Relaxed structures: HfZr4N5

One point defect at a time was put into HfZr4N5: N vacancy (next to 1 Hf and 5 Zr); Zr vacancy; N interstitial. The perfect cell has 30 atoms. Its lattice was held, and the atoms relaxed.

HfZr4N5 (I4/m), relaxed in r2SCAN (VASP):
{"group": "I4/m", "cell": {"a": 7.23, "c": 4.575}, "sites": [["Hf", "2b", 0, 0, 0.5], ["N", "2a", 0, 0, 0], ["N", "8h", 0.0985, 0.7066, 0.5], ["Zr", "8h", 0.0978, 0.6999, 0]]}

A neutral N vacancy (next to 1 Hf and 5 Zr) in HfZr4N5 (I4/m), 30-atom cell, relaxed in r2SCAN (VASP):
29
Lattice="-7.23 0 0 0 -7.23 0 -3.615 3.615 6.862" pbc="T T T"
Zr -5.046 -6.555 0
N -2.907 -5.749 0
Zr -0.762 -5.059 0
Hf -3.57 -3.601 0
N -1.49 -2.886 0
Zr -6.51 -2.159 0
N -4.321 -1.484 0
Zr -2.175 -0.713 0
N -0.005 -0.002 0
Zr -2.913 -5.766 2.282
N -7.95 -5.122 2.301
Zr -5.784 -4.327 2.33
N -3.603 -3.599 2.305
Zr -1.434 -2.924 2.282
N -6.534 -2.114 2.305
Zr -4.351 -1.455 2.278
N -2.126 -0.711 2.279
Hf -7.211 0.009 2.28
N -5.09 0.705 2.297
Zr -9.399 -0.712 4.532
N -5.741 -4.325 4.583
Hf -3.596 -3.606 4.582
N -8.705 -2.91 4.565
Zr -6.528 -2.151 4.58
N -4.335 -1.507 4.561
N -7.218 0.016 4.557
Zr -5.049 0.691 4.58
N -2.92 1.501 4.557
Zr -7.966 2.16 4.584

A neutral N vacancy (next to 1 Hf and 5 Zr) in HfZr4N5 (I4/m), 30-atom cell, relaxed in PBEsol (VASP):
29
Lattice="-7.1814 0 0 0 -7.1814 0 -3.5907 3.5907 6.8147" pbc="T T T"
N -7.179 -7.173 0
Zr -5.003 -6.525 0
N -2.895 -5.709 0
Zr -0.772 -5.042 0
Hf -3.533 -3.568 0
N -1.462 -2.877 0
Zr -6.481 -2.12 0
N -4.303 -1.478 0
Zr -2.159 -0.71 0
Zr -2.891 -5.728 2.272
N -7.891 -5.075 2.274
Zr -5.744 -4.3 2.331
N -3.587 -3.577 2.277
Zr -1.428 -2.901 2.272
N -6.486 -2.117 2.278
Zr -4.32 -1.443 2.269
N -2.119 -0.708 2.265
Hf -7.163 0.008 2.27
N -5.051 0.709 2.272
Hf -3.573 -3.583 4.545
N -8.641 -2.882 4.543
Zr -6.481 -2.138 4.543
N -4.3 -1.485 4.54
Zr -9.335 -0.709 4.484
N -7.178 0.014 4.538
Zr -5.019 0.689 4.543
N -2.895 1.474 4.537
Zr -7.911 2.147 4.545
N -5.71 -4.299 4.55

A neutral Zr vacancy in HfZr4N5 (I4/m), 30-atom cell, relaxed in r2SCAN (VASP):
29
Lattice="-7.23 0 0 0 -7.23 0 -3.615 3.615 6.862" pbc="T T T"
Zr -5.079 -6.48 0.047
Zr -6.493 -2.2 0.044
Zr -0.681 -5.042 0.052
Hf -3.655 -3.639 0.057
Zr -2.168 -0.717 0.079
Zr -3.027 -5.757 2.287
N -8.029 -5.104 2.287
N -3.522 -3.598 2.287
Zr -1.31 -2.936 2.287
N -6.538 -2.041 2.287
Zr -4.388 -1.569 2.287
N -2.142 -0.712 2.287
Hf -7.187 0.127 2.287
N -5.078 0.625 2.287
Hf -3.655 -3.639 4.517
Zr -6.493 -2.2 4.531
Zr -9.398 -0.717 4.496
Zr -5.079 0.75 4.528
Zr -7.911 2.188 4.523
N -8.721 -2.899 4.583
N -4.314 -1.483 4.587
N -7.237 -0.007 4.577
N -2.897 1.48 4.59
N -5.745 -4.323 4.679
N -6.512 -2.135 6.847
N -9.359 -0.708 6.757
N -5.106 0.716 6.854
N -7.929 2.132 6.85
N -3.622 3.608 6.859

A neutral Zr vacancy in HfZr4N5 (I4/m), 30-atom cell, relaxed in PBEsol (VASP):
29
Lattice="-7.1814 0 0 0 -7.1814 0 -3.5907 3.5907 6.8147" pbc="T T T"
Zr -5.042 -6.44 0.04
Zr -0.682 -5.011 0.044
Hf -3.627 -3.611 0.049
Zr -6.451 -2.183 0.038
Zr -2.154 -0.714 0.07
Zr -2.994 -5.721 2.272
N -7.971 -5.062 2.272
N -3.505 -3.577 2.272
Zr -1.314 -2.909 2.272
N -6.489 -2.038 2.272
Zr -4.349 -1.548 2.272
N -2.13 -0.709 2.272
Hf -7.145 0.116 2.272
N -5.041 0.629 2.272
Hf -3.627 -3.611 4.494
N -8.654 -2.879 4.547
Zr -6.451 -2.183 4.505
Zr -9.335 -0.714 4.473
N -7.186 -0.005 4.545
Zr -5.042 0.742 4.503
Zr -7.863 2.17 4.5
N -5.713 -4.297 4.634
N -4.291 -1.468 4.551
N -2.877 1.465 4.553
N -9.304 -0.706 6.724
N -6.468 -2.126 6.805
N -5.063 0.711 6.81
N -7.881 2.123 6.807
N -3.595 3.585 6.812

A neutral N interstitial in HfZr4N5 (I4/m), 30-atom cell, relaxed in r2SCAN (VASP):
{"group": "I-4", "cell": {"a": 7.23, "c": 13.724}, "sites": [["Hf", "2c", 0, 0.5, 0.25], ["Hf", "4f", 0, 0.5, 0.5814], ["N", "2b", 0, 0, 0.5], ["N", "2d", 0, 0.5, 0.75], ["N", "4f", 0, 0.5, 0.0846], ["N", "8g", 0.0987, 0.2051, 0.2515], ["N", "8g", 0.1018, 0.2065, 0.9152], ["N", "8g", 0.1136, 0.2324, 0.597], ["Zr", "8g", 0.0969, 0.1984, 0.0818], ["Zr", "8g", 0.0981, 0.1998, 0.7511], ["Zr", "8g", 0.0992, 0.2018, 0.4167]]}

A neutral N interstitial in HfZr4N5 (I4/m), 30-atom cell, relaxed in PBEsol (VASP):
{"group": "I-4", "cell": {"a": 7.181, "c": 13.629}, "sites": [["Hf", "2b", 0, 0, 0.5], ["Hf", "4e", 0, 0, 0.168], ["N", "2a", 0, 0, 0], ["N", "2d", 0, 0.5, 0.75], ["N", "4e", 0, 0, 0.3342], ["N", "8g", 0.0993, 0.7042, 0.5013], ["N", "8g", 0.1011, 0.7054, 0.1658], ["N", "8g", 0.1129, 0.7299, 0.8457], ["Zr", "8g", 0.0972, 0.6989, 0.3324], ["Zr", "8g", 0.0983, 0.6997, 0.0011], ["Zr", "8g", 0.0997, 0.7024, 0.666]]}
